Relaxed structures: LuVO4

The outermost plane of O on both faces of a (001) film of LuVO4 was replaced by S or Se. The film has 18 atoms in its cell. They relaxed, at the in-plane lattice that an earlier step gave it.

A (001) film of LuVO4, about 8 Å thick (on the ordered crystal's own axes), relaxed in PBEsol:
18
Lattice="4.8511 0 0 0 5.2735 0 0 0 20.4071" pbc="T T F"
O 1.093 0.192 6.674
O 2.816 2.507 6.674
V 1.955 1.35 7.555
Lu 4.38 3.986 7.673
O 3.244 0.432 8.4
O 0.666 2.267 8.4
O 3.091 3.038 9.308
O 0.819 4.935 9.308
Lu 4.38 1.35 10.204
V 1.955 3.986 10.204
O 0.819 3.038 11.099
O 3.091 4.935 11.099
O 0.666 0.432 12.007
O 3.244 2.267 12.007
Lu 4.38 3.986 12.734
V 1.955 1.35 12.852
O 2.816 0.192 13.733
O 1.093 2.507 13.733

A (001) film of LuVO4, about 8 Å thick (on the ordered crystal's own axes), relaxed in r2SCAN:
18
Lattice="4.8511 0 0 0 5.2735 0 0 0 20.4071" pbc="T T F"
O 1.095 0.189 6.648
O 2.814 2.51 6.648
V 1.955 1.35 7.526
Lu 4.38 3.986 7.647
O 3.239 0.437 8.378
O 0.67 2.262 8.378
O 3.088 3.04 9.307
O 0.821 4.933 9.307
Lu 4.38 1.35 10.204
V 1.955 3.986 10.204
O 0.821 3.04 11.1
O 3.088 4.933 11.1
O 0.67 0.437 12.029
O 3.239 2.262 12.029
Lu 4.38 3.986 12.76
V 1.955 1.35 12.881
O 2.814 0.189 13.759
O 1.095 2.51 13.759

A (001) film of LuVO4, about 8 Å thick (on the ordered crystal's own axes), with S for the outermost O, relaxed in PBEsol:
18
Lattice="4.8511 0 0 0 5.2735 0 0 0 20.0596" pbc="T T F"
S 1.037 0.055 5.895
S 2.872 2.644 5.895
V 1.955 1.35 7.298
Lu 4.38 3.986 7.582
O 3.22 0.473 8.201
O 0.69 2.226 8.201
O 3.085 3.028 9.14
O 0.825 4.945 9.14
Lu 4.38 1.35 10.03
V 1.955 3.986 10.03
O 0.825 3.028 10.92
O 3.085 4.945 10.92
O 0.69 0.473 11.859
O 3.22 2.226 11.859
Lu 4.38 3.986 12.478
V 1.955 1.35 12.762
S 2.872 0.055 14.165
S 1.037 2.644 14.165

A (001) film of LuVO4, about 8 Å thick (on the ordered crystal's own axes), with S for the outermost O, relaxed in r2SCAN:
18
Lattice="4.8511 0 0 0 5.2735 0 0 0 20.0596" pbc="T T F"
S 1.006 0.073 5.858
S 2.903 2.627 5.858
V 1.955 1.35 7.258
Lu 4.38 3.986 7.561
O 3.207 0.474 8.179
O 0.703 2.225 8.179
O 3.086 3.032 9.142
O 0.824 4.941 9.142
Lu 4.38 1.35 10.03
V 1.955 3.986 10.03
O 0.824 3.032 10.918
O 3.086 4.941 10.918
O 0.703 0.474 11.881
O 3.207 2.225 11.881
Lu 4.38 3.986 12.498
V 1.955 1.35 12.801
S 2.903 0.073 14.202
S 1.006 2.627 14.202

A (001) film of LuVO4, about 8 Å thick (on the ordered crystal's own axes), with Se for the outermost O, spin-polarized, relaxed in PBEsol:
18
Lattice="4.8511 0 0 0 5.2735 0 0 0 20.0596" pbc="T T F"
Se 2.3 2.73 5.777
Se 1.609 5.243 5.777
Lu 4.38 3.986 7.523
V 1.955 1.35 7.743
O 3.364 0.406 8.323
O 0.546 2.293 8.323
O 2.991 2.953 9.001
O 0.919 5.02 9.001
Lu 4.38 1.35 10.03
V 1.955 3.986 10.03
O 0.919 2.953 11.059
O 2.991 5.02 11.059
O 0.546 0.406 11.736
O 3.364 2.293 11.736
V 1.955 1.35 12.316
Lu 4.38 3.986 12.536
Se 1.609 2.73 14.283
Se 2.3 5.243 14.283

A (001) film of LuVO4, about 8 Å thick (on the ordered crystal's own axes), with Se for the outermost O, spin-polarized, relaxed in r2SCAN:
18
Lattice="4.8511 0 0 0 5.2735 0 0 0 20.0596" pbc="T T F"
Se 2.33 2.745 5.714
Se 1.58 5.228 5.714
Lu 4.38 3.986 7.512
V 1.955 1.35 7.709
O 3.354 0.418 8.292
O 0.555 2.281 8.292
O 3.008 2.961 8.983
O 0.902 5.012 8.983
Lu 4.38 1.35 10.03
V 1.955 3.986 10.03
O 0.902 2.961 11.076
O 3.008 5.012 11.076
O 0.555 0.418 11.767
O 3.354 2.281 11.767
V 1.955 1.35 12.351
Lu 4.38 3.986 12.547
Se 1.58 2.745 14.345
Se 2.33 5.228 14.345
